Magnetic moments of Sc5Ni4Si6 (Immm)

The starting structure is that of Sc5Pd4Si6 (Immm), with Pd replaced by Ni.

VASP relaxed the atoms and the lattice in PBE, with PBE PAW potentials (Si, Sc_sv, Ni_pv), a 520 eV cutoff, Gaussian smearing of 0.1 eV and 7×7×7 k-points along the computed cell's own vectors. The spins are collinear and spin–orbit coupling is left out, so no moment has an orbital part. An atom's moment is the part within a sphere round it, so the atoms' moments needn't add up to the cell's.

Computing times, on virtual CPUs of a shared server
Method | k-points | Work | Runs | Total CPU time
PBE (VASP) | 7×7×7 | 1 cell of 15 atoms, relaxed | 4 | 4.4 h
A total includes any relaxation, mostly from another method's geometry, and further runs for band edges, spin states, other properties or references, whose cells and meshes can differ.

The PBE formation energy is against the pure elements, each relaxed by the same method, and has no fitted corrections. In a test on known compounds, such values lay typically 0.05 eV per atom from measured enthalpies, and over 0.18 in one case of ten. It doesn't show whether the crystal is stable against other compounds.

Property | Method and value
Net spin moment of the 15-atom cell | PBE gives 0.00 μB
Formation energy | PBE gives −0.856 eV/atom
Volume | PBE gives 15.40 Å³ per atom

In PBE the state given has no atom with a moment of 0.1 μB or more, and no gap or one of under 0.1 eV. Its spins started with sizes of 1.5 μB on Ni. The crystal was first relaxed from a start with parallel spins, and two other patterns of signs were then tried at that geometry. Both ended with much the same moments as the first. An order that wasn't tried may lie lower. The relaxation kept the symmetry of the atoms and their starting spins. Any distortions of under 0.02 Å were then averaged out.

The crystal is orthorhombic, Immm (No. 71), with a = 3.908 Å, b = 9.058 Å, c = 13.055 Å. These and the sites are of the conventional cell, and the computed one has 15 atoms.

Element | Site | Position | Spin moment in PBE (μB)
Si | 8l | 0, 0.3669, 0.3460 | 0.00
Si | 4j | 0, 1/2, 0.0908 | 0.00
Sc | 2a | 0, 0, 0 | 0.00
Sc | 4i | 0, 0, 0.2738 | 0.00
Sc | 4h | 0, 0.1735, 1/2 | 0.00
Ni | 8l | 0, 0.2679, 0.1716 | 0.00